Crystal record: Hf2VMoN4 (P4mm)

Hf2VMoN4 was modelled from Hf2TiMoN4 (P4mm; itself made from TiN by substitution) by replacing Ti by V.

How was it computed?
Structure relaxed by PBE in the program VASP. Relaxed separately: the machine-learned potential PET-OMat-S.

Computing times, on virtual CPUs of a shared server
Method | k-points | One run
PBE (VASP) | 13×13×5 | 4.4 min on 2 CPUs
PET-OMat-S | n/a | under 1 s on 1 CPU
One run is the wall time to compute the 8-atom cell from scratch, at fixed geometry with those k-points, plus any analysis of its bands, orbitals and charges, which differs between methods.

A machine-learned potential finds that this structure, once disturbed, distorts and gains at least 42 meV per atom. The density of states is a broadened average over interpolated bands, and can be 20% or more from the value at the Fermi level itself. Bulk Hf2VMoN4 was computed with parallel spins. At its relaxed geometry under PBE, the lower of two antiparallel starts ends about 45 meV per magnetic atom lower, so the moment, gap and stability given are not the ground state's.

What does the calculation predict?
Method | Formation energy (eV/atom) | Spin moment per atom (μB) | Volume per atom (Å³) | Density of states at E_F (states/eV per atom)
PBE | −1.135 | 0.11 | 10.80 | 0.59
PET-OMat-S | −1.204 | n/a | 10.78 | n/a

It has no band gap in PBE, and the states at the Fermi level are mainly V d and Mo d.

What is known of its stability?
At 0 K, PET-OMat-S finds it unstable, with imaginary vibration at the zone centre (down to 107i cm⁻¹).

Where are the atoms?
The crystal is tetragonal (P4mm). Its primitive cell in POSCAR format:
Hf2VMoN4
1.0
3.1307 0 0
0 3.1307 0
0 0 8.8125
N V Mo Hf
4 1 1 2
Direct
0 0 0.7472
0.5 0.5 0.4968
0 0 0.2471
0.5 0.5 0.0099
0.5 0.5 0.237
0 0 0.0114
0.5 0.5 0.7645
0 0 0.4861